Tetragonal VCr2Co5 from first principles

This crystal was built from VCr2Rh5 (I4/mmm) by replacing Rh by Co.

How was it computed?
We optimised the atoms and lattice with plane-wave PBEsol in VASP, keeping the symmetry. We then ran r2SCAN (GPAW) on the result. For comparison we relaxed it with the machine-learned potential SevenNet-0.

Computing times, on virtual CPUs of a shared Intel Xeon server
Method | k-points | One run
PBEsol (VASP) | 9×9×9 | not given
r2SCAN (GPAW) | 9×9×9 | 8.2 min on 4 CPUs
SevenNet-0 | n/a | under 1 s on 1 CPU
PBEsol+DMFT (w2dynamics) | 10×10×10 | not given
One run is the wall time to compute the 8-atom cell from scratch, at fixed geometry with those k-points, plus any analysis of its bands, orbitals and charges, which differs between methods. DMFT's k-points and times are for primitive cells, which can have fewer atoms, and one run covers its bands and all the iterations of its loop.

The properties listed below are for a state with no moment on Co or Cr. The density of states is a broadened average over interpolated bands, and can be 20% or more from the value at the Fermi level itself.

Where are the atoms?
The crystal is tetragonal (I4/mmm). Its primitive cell in extended XYZ format, in Å:
8
Lattice="-2.456 2.456 3.4661 2.456 -2.456 3.4661 2.456 2.456 -3.4661" pbc="T T T"
V 0 0 0
Cr 0 2.456 0
Cr 2.456 0 0
Co 0 0 3.466
Co 1.228 1.228 1.733
Co -1.228 1.228 1.733
Co 1.228 1.228 -1.733
Co 1.228 -1.228 1.733

What does the calculation predict?
Formation energy (eV/atom): PBEsol gives −0.018, SevenNet-0 gives −0.015
Volume per atom (Å³): PBEsol gives 10.45, SevenNet-0 gives 11.09
Bulk modulus (GPa): SevenNet-0 gives 175
Density of states within 0.4 eV of E_F (states/eV per atom): PBEsol gives 1.30, r2SCAN gives 1.15

It has no band gap in PBEsol, and the states at the Fermi level are mainly Co d and Cr d. Dynamical mean-field theory (PBEsol+DMFT in w2dynamics; U = 7.3 eV and J = 0.88 eV on Co d; U = 4.5 eV and J = 0.7 eV on Cr d; U = 4.9 eV and J = 0.64 eV on V d) describes the paramagnet at 600 K. Such results depend on U and J. The paramagnet is a Fermi liquid. It has a mass enhancement of 1.5 and no large unscreened d moment.

What is known of its stability?
At 0 K, SevenNet-0 finds it unstable, with imaginary vibration at the zone centre (down to 46i cm⁻¹).